Relaxed structures: GaAl6PAs6

Shear strain was applied to GaAl6PAs6 between [010] and [100]. The strain is the decrease of the right angle between them, in hundredths of a radian. Indices refer to the conventional cell of the ordered crystal (Imm2). On the tetragonal axes of the simpler crystal in which Al and Ga aren't told apart, [010] is of the type <100> and [100] is of the type <100>. Only the atoms relaxed in the strained cells.

GaAl6PAs6 (Imm2), relaxed in PBEsol (CP2K):
{"group": "Imm2", "cell": {"a": 4.029, "b": 4.03, "c": 39.774}, "sites": [["Al", "2a", 0, 0, 0.0022], ["Al", "2a", 0, 0, 0.141], ["Al", "2a", 0, 0, 0.2861], ["Al", "2a", 0, 0, 0.4301], ["Al", "2a", 0, 0, 0.5689], ["Al", "2a", 0, 0, 0.7135], ["As", "2b", 0, 0.5, 0.1773], ["As", "2b", 0, 0.5, 0.3222], ["As", "2b", 0, 0.5, 0.4661], ["As", "2b", 0, 0.5, 0.6049], ["As", "2b", 0, 0.5, 0.7498], ["As", "2b", 0, 0.5, 0.8942], ["Ga", "2a", 0, 0, 0.8583], ["P", "2b", 0, 0.5, 0.0355]]}

GaAl6PAs6 (Imm2), +1.5% shear strain between [010] and [100], relaxed in PBE (VASP):
{"group": "C2", "cell": {"a": 5.664, "b": 39.838, "c": 4.035, "beta": 134.57}, "sites": [["Al", "2a", 0, 0.2866, 0], ["Al", "2a", 0, 0.4309, 0], ["Al", "2a", 0, 0.5697, 0], ["Al", "2a", 0, 0.7144, 0], ["Al", "2a", 0, 0.8588, 0], ["Al", "2a", 0, 0.9976, 0], ["As", "2b", 0, 0.1057, 0.5], ["As", "2b", 0, 0.2505, 0.5], ["As", "2b", 0, 0.3948, 0.5], ["As", "2b", 0, 0.5337, 0.5], ["As", "2b", 0, 0.6784, 0.5], ["As", "2b", 0, 0.8227, 0.5], ["Ga", "2a", 0, 0.142, 0], ["P", "2b", 0, 0.9642, 0.5]]}

GaAl6PAs6 (Imm2), +3% shear strain between [010] and [100], relaxed in PBE (VASP):
{"group": "C2", "cell": {"a": 5.621, "b": 39.838, "c": 4.036, "beta": 134.14}, "sites": [["Al", "2b", 0, 0.2866, 0.5], ["Al", "2b", 0, 0.4309, 0.5], ["Al", "2b", 0, 0.5697, 0.5], ["Al", "2b", 0, 0.7144, 0.5], ["Al", "2b", 0, 0.8588, 0.5], ["Al", "2b", 0, 0.9976, 0.5], ["As", "2a", 0, 0.1057, 0], ["As", "2a", 0, 0.2505, 0], ["As", "2a", 0, 0.3948, 0], ["As", "2a", 0, 0.5337, 0], ["As", "2a", 0, 0.6784, 0], ["As", "2a", 0, 0.8227, 0], ["Ga", "2b", 0, 0.142, 0.5], ["P", "2a", 0, 0.9642, 0]]}

GaAl6PAs6 (Imm2), +4.5% shear strain between [010] and [100], relaxed in PBE (VASP):
{"group": "C2", "cell": {"a": 5.578, "b": 39.838, "c": 4.036, "beta": 133.71}, "sites": [["Al", "2b", 0, 0.2866, 0.5], ["Al", "2b", 0, 0.4309, 0.5], ["Al", "2b", 0, 0.5697, 0.5], ["Al", "2b", 0, 0.7144, 0.5], ["Al", "2b", 0, 0.8588, 0.5], ["Al", "2b", 0, 0.9976, 0.5], ["As", "2a", 0, 0.1057, 0], ["As", "2a", 0, 0.2505, 0], ["As", "2a", 0, 0.3948, 0], ["As", "2a", 0, 0.5337, 0], ["As", "2a", 0, 0.6784, 0], ["As", "2a", 0, 0.8227, 0], ["Ga", "2b", 0, 0.142, 0.5], ["P", "2a", 0, 0.9642, 0]]}

GaAl6PAs6 (Imm2), +4.5% shear strain between [010] and [100], relaxed in PBEsol (CP2K):
{"group": "C2", "cell": {"a": 5.571, "b": 39.774, "c": 4.03, "beta": 133.7}, "sites": [["Al", "2a", 0, 0.0022, 0], ["Al", "2a", 0, 0.141, 0], ["Al", "2a", 0, 0.2861, 0], ["Al", "2a", 0, 0.4301, 0], ["Al", "2a", 0, 0.5689, 0], ["Al", "2a", 0, 0.7135, 0], ["As", "2b", 0, 0.1049, 0.5], ["As", "2b", 0, 0.2498, 0.5], ["As", "2b", 0, 0.3942, 0.5], ["As", "2b", 0, 0.6773, 0.5], ["As", "2b", 0, 0.8222, 0.5], ["As", "2b", 0, 0.9661, 0.5], ["Ga", "2a", 0, 0.8583, 0], ["P", "2b", 0, 0.5355, 0.5]]}
